Relaxed structures: TiGeO4

In TiGeO4, a fraction x of the Ti atoms was replaced by Hf. Every composition used one cell of 12 atoms with 2 of these sites, and the atoms and the lattice relaxed.

TiGeO4 (P21/c), relaxed in SCAN (VASP):
{"group": "P2_1/c", "cell": {"a": 5.387, "b": 4.493, "c": 5.363, "beta": 113.37}, "sites": [["Ge", "2a", 0, 0, 0], ["O", "4e", 0.1473, 0.7022, 0.8432], ["O", "4e", 0.3405, 0.1873, 0.1456], ["Ti", "2d", 0.5, 0, 0.5]]}

HfTiGe2O8 (P-1), relaxed in PBEsol (VASP):
{"group": "P-1", "cell": {"a": 4.557, "b": 5.417, "c": 5.452, "alpha": 67.64, "beta": 89.52, "gamma": 89.36}, "sites": [["Ge", "1a", 0, 0, 0], ["Ge", "1e", 0.5, 0.5, 0], ["Hf", "1f", 0.5, 0, 0.5], ["O", "2i", 0.1678, 0.8553, 0.3413], ["O", "2i", 0.2085, 0.3405, 0.8482], ["O", "2i", 0.2947, 0.8356, 0.865], ["O", "2i", 0.309, 0.37, 0.3294], ["Ti", "1g", 0, 0.5, 0.5]]}

HfTiGe2O8 (P-1), relaxed in SCAN (VASP):
{"group": "P-1", "cell": {"a": 4.556, "b": 5.418, "c": 5.45, "alpha": 67.55, "beta": 89.56, "gamma": 89.43}, "sites": [["Ge", "1a", 0, 0, 0], ["Ge", "1e", 0.5, 0.5, 0], ["Hf", "1f", 0.5, 0, 0.5], ["O", "2i", 0.169, 0.8559, 0.3411], ["O", "2i", 0.208, 0.3402, 0.8496], ["O", "2i", 0.2951, 0.8357, 0.8648], ["O", "2i", 0.3096, 0.3693, 0.3308], ["Ti", "1g", 0, 0.5, 0.5]]}

HfGeO4 (P21/c), relaxed in PBEsol (VASP):
{"group": "P2_1/c", "cell": {"a": 5.504, "b": 4.633, "c": 5.487, "beta": 111.63}, "sites": [["Ge", "2a", 0, 0, 0], ["Hf", "2d", 0.5, 0, 0.5], ["O", "4e", 0.1395, 0.7114, 0.8325], ["O", "4e", 0.3309, 0.1715, 0.13]]}

HfGeO4 (P21/c), relaxed in SCAN (VASP):
{"group": "P2_1/c", "cell": {"a": 5.497, "b": 4.626, "c": 5.481, "beta": 111.73}, "sites": [["Ge", "2a", 0, 0, 0], ["Hf", "2d", 0.5, 0, 0.5], ["O", "4e", 0.1391, 0.7109, 0.8326], ["O", "4e", 0.3318, 0.1724, 0.1308]]}
